Relaxed structures: RbRu2Ge2

Biaxial strain was applied to RbRu2Ge2 in the (100) plane. Positive strain is tensile. Indices refer to the conventional cell of the ordered crystal (Fddd). The atoms and the rest of the lattice relaxed, so that the only stress is the imposed one.

RbRu2Ge2 (Fddd), -2% biaxial strain in the (100) plane, relaxed in PBE (GPAW):
{"group": "Fddd", "origin": 2, "cell": {"a": 6.971, "b": 10.417, "c": 12.121}, "sites": [["Ge", "16f", 0.125, 0.3063, 0.125], ["Rb", "8b", 0.125, 0.125, 0.625], ["Ru", "16g", 0.125, 0.125, 0.2515]]}

RbRu2Ge2 (Fddd), -1% biaxial strain in the (100) plane, relaxed in PBE (GPAW):
{"group": "Fddd", "origin": 2, "cell": {"a": 6.873, "b": 10.523, "c": 12.244}, "sites": [["Ge", "16f", 0.125, 0.3052, 0.125], ["Rb", "8b", 0.125, 0.125, 0.625], ["Ru", "16g", 0.125, 0.125, 0.2506]]}

RbRu2Ge2 (Fddd), +1% biaxial strain in the (100) plane, relaxed in PBE (GPAW):
{"group": "Fddd", "origin": 2, "cell": {"a": 6.685, "b": 10.736, "c": 12.492}, "sites": [["Ge", "16f", 0.125, 0.3027, 0.125], ["Rb", "8b", 0.125, 0.125, 0.625], ["Ru", "16g", 0.125, 0.125, 0.0008]]}

RbRu2Ge2 (Fddd), +2% biaxial strain in the (100) plane, relaxed in PBE (GPAW):
{"group": "Fddd", "origin": 2, "cell": {"a": 6.597, "b": 10.842, "c": 12.615}, "sites": [["Ge", "16f", 0.125, 0.3014, 0.125], ["Rb", "8b", 0.125, 0.125, 0.625], ["Ru", "16g", 0.125, 0.125, 0.0013]]}

RbRu2Ge2 (Fddd), +2% biaxial strain in the (100) plane, other dimensions held, relaxed in PBE (GPAW):
{"group": "Fddd", "origin": 2, "cell": {"a": 6.777, "b": 10.842, "c": 12.615}, "sites": [["Ge", "16f", 0.125, 0.3007, 0.125], ["Rb", "8b", 0.125, 0.125, 0.625], ["Ru", "16g", 0.125, 0.125, 0.2501]]}
